Trigonal Sc8Ge4TeSe3 from first principles

Sc8Ge4TeSe3 was modelled from Sc2SiTe (R-3m) by replacing 75% of the Te by Se in an ordered pattern, then replacing Si by Ge.

We optimised the atoms and lattice with plane-wave r2SCAN in our DFT code, keeping the symmetry. For comparison we relaxed it with PBEsol (our DFT code) and the machine-learned potential PET-OMat-S.

Computing times, on virtual CPUs of a shared AMD EPYC server
Method | k-points | One run
r2SCAN (our DFT code) | 5×5×5 | 1.9 min on 1 CPU
PBEsol (our DFT code) | 5×5×5 | 66 s on 1 CPU
r2SCAN+SOC (our DFT code) | 5×5×5 | 71 s on 4 CPUs
HSE06 (VASP) | 3×3×3 | not given
PET-OMat-S | n/a | under 1 s on 1 CPU
One run is the wall time to compute the 16-atom cell from scratch, at fixed geometry with those k-points, plus any analysis of its bands, orbitals and charges, which differs between methods.

The crystal is trigonal (R-3m). Its primitive cell in POSCAR format:
Sc8Ge4TeSe3
1.0
3.9147 6.7805 0
3.9147 -6.7805 0
0 -4.5203 -6.4962
Ge Sc Se Te
4 8 3 1
Direct
0 0 0
0 0.5 0
0.5 0 0
0.5 0.5 0
0.7449 0.2551 0.2348
0.7502 0.7602 0.2298
0.2398 0.2498 0.2298
0.2398 0.7602 0.2298
0.2551 0.7449 0.7652
0.2498 0.2398 0.7702
0.7602 0.7502 0.7702
0.7602 0.2398 0.7702
0 0 0.5
0 0.5 0.5
0.5 0 0.5
0.5 0.5 0.5

Property | r2SCAN | PBEsol | PET-OMat-S
Formation energy (eV/atom) | −1.370 | −1.235 | −1.180
Volume per atom (Å³) | 21.55 | 20.68 | 21.69
Bulk modulus (GPa) | 77 | 80 | 69
Shear modulus (GPa) | 48 | 44 | 40
Debye temperature from elasticity (K) | 374 | 354 | 342
Highest TO phonon at Γ (cm⁻¹) | n/a | 279 | 270

It has no band gap in r2SCAN.

At 0 K, PBEsol finds no imaginary vibration at the zone centre.